Relaxed structures: Pd6NiCu

One point defect at a time was put into Pd6NiCu: Ni-on-Cu antisite; Ni-on-Pd antisite (next to 2 Cu, 2 Ni and 8 Pd). The perfect cell has 32 atoms. Its lattice was held, and the atoms relaxed.

Pd6NiCu (P4/mmm), spin-polarized, relaxed in r2SCAN:
{"group": "P4/mmm", "cell": {"a": 3.843, "c": 7.629}, "sites": [["Cu", "1b", 0, 0, 0.5], ["Ni", "1a", 0, 0, 0], ["Pd", "1c", 0.5, 0.5, 0], ["Pd", "1d", 0.5, 0.5, 0.5], ["Pd", "4i", 0, 0.5, 0.2478]]}

Pd6NiCu (P4/mmm), spin-polarized, relaxed in PBEsol:
{"group": "P4/mmm", "cell": {"a": 3.8, "c": 7.601}, "sites": [["Cu", "1b", 0, 0, 0.5], ["Ni", "1a", 0, 0, 0], ["Pd", "1c", 0.5, 0.5, 0], ["Pd", "1d", 0.5, 0.5, 0.5], ["Pd", "4i", 0, 0.5, 0.2483]]}

A neutral Ni-on-Cu antisite in Pd6NiCu (P4/mmm), 32-atom cell, spin-polarized, relaxed in r2SCAN (doubtful: the cells may be in different spin or electronic states, so their differences needn't come from the stated change):
{"group": "I4/mmm", "cell": {"a": 7.686, "c": 15.259}, "sites": [["Cu", "2b", 0, 0, 0.5], ["Cu", "4c", 0, 0.5, 0], ["Ni", "2a", 0, 0, 0], ["Ni", "4d", 0, 0.5, 0.25], ["Ni", "4e", 0, 0, 0.2507], ["Pd", "8f", 0.25, 0.25, 0.25], ["Pd", "8h", 0.2468, 0.2468, 0], ["Pd", "16n", 0, 0.2498, 0.3745], ["Pd", "16n", 0, 0.2501, 0.1268]]}

A neutral Ni-on-Cu antisite in Pd6NiCu (P4/mmm), 32-atom cell, spin-polarized, relaxed in PBEsol:
{"group": "I4/mmm", "cell": {"a": 7.601, "c": 15.201}, "sites": [["Cu", "2b", 0, 0, 0.5], ["Cu", "4c", 0, 0.5, 0], ["Ni", "2a", 0, 0, 0], ["Ni", "4d", 0, 0.5, 0.25], ["Ni", "4e", 0, 0, 0.25], ["Pd", "8f", 0.25, 0.25, 0.25], ["Pd", "8h", 0.2489, 0.2489, 0], ["Pd", "16n", 0, 0.2496, 0.1256], ["Pd", "16n", 0, 0.2499, 0.3743]]}

A neutral Ni-on-Pd antisite (next to 2 Cu, 2 Ni and 8 Pd) in Pd6NiCu (P4/mmm), 32-atom cell, spin-polarized, relaxed in r2SCAN (doubtful: the cells may be in different spin or electronic states, so their differences needn't come from the stated change):
32
Lattice="0 7.6861 0 -7.6861 0 0 3.8431 3.8431 7.6293" pbc="T T T"
Ni -3.843 0.009 0.017
Ni 0 0.005 -0.001
Pd -5.823 1.922 0.024
Pd -1.863 1.922 0.024
Ni -3.843 3.834 0.017
Ni 0 3.838 -0.001
Pd -5.769 5.765 0.012
Pd -1.917 5.765 0.012
Pd -3.843 1.922 1.87
Ni 0 1.922 1.904
Pd -5.818 3.815 1.899
Pd -1.868 3.815 1.899
Pd -3.843 5.765 1.915
Pd 0 5.765 1.872
Pd -5.818 7.714 1.899
Pd -1.868 7.714 1.899
Pd -1.857 1.922 3.788
Pd 1.857 1.922 3.788
Cu -3.843 3.828 3.796
Cu 0 3.842 3.818
Pd -1.914 5.765 3.805
Pd 1.914 5.765 3.805
Cu -3.843 7.701 3.796
Cu 0 7.687 3.818
Pd -1.921 3.842 5.733
Pd 1.921 3.842 5.733
Pd -3.843 5.765 5.725
Pd 0 5.765 5.742
Pd -1.921 7.687 5.733
Pd 1.921 7.687 5.733
Pd -3.843 9.608 5.694
Pd 0 9.608 5.78

A neutral Ni-on-Pd antisite (next to 2 Cu, 2 Ni and 8 Pd) in Pd6NiCu (P4/mmm), 32-atom cell, spin-polarized, relaxed in PBEsol:
32
Lattice="0 7.6006 0 -7.6006 0 0 3.8003 3.8003 7.6006" pbc="T T T"
Ni -3.8 0.011 0.016
Ni 0 0.018 0.012
Pd -5.75 1.9 0.018
Pd -1.851 1.9 0.018
Ni -3.8 3.789 0.016
Ni 0 3.782 0.012
Pd -5.711 5.7 0.013
Pd -1.89 5.7 0.013
Pd -3.8 1.9 1.883
Ni 0 1.9 1.863
Pd -5.746 3.772 1.888
Pd -1.855 3.772 1.888
Pd -3.8 5.7 1.885
Pd 0 5.7 1.893
Pd -5.746 7.629 1.888
Pd -1.855 7.629 1.888
Pd -1.848 1.9 3.779
Pd 1.848 1.9 3.779
Cu -3.8 3.786 3.782
Cu 0 3.792 3.799
Pd -1.896 5.7 3.79
Pd 1.896 5.7 3.79
Cu -3.8 7.615 3.782
Cu 0 7.609 3.799
Pd -1.902 3.799 5.714
Pd 1.902 3.799 5.714
Pd -3.8 5.7 5.685
Pd 0 5.7 5.735
Pd -1.902 7.601 5.714
Pd 1.902 7.601 5.714
Pd -3.8 9.501 5.698
Pd 0 9.501 5.741
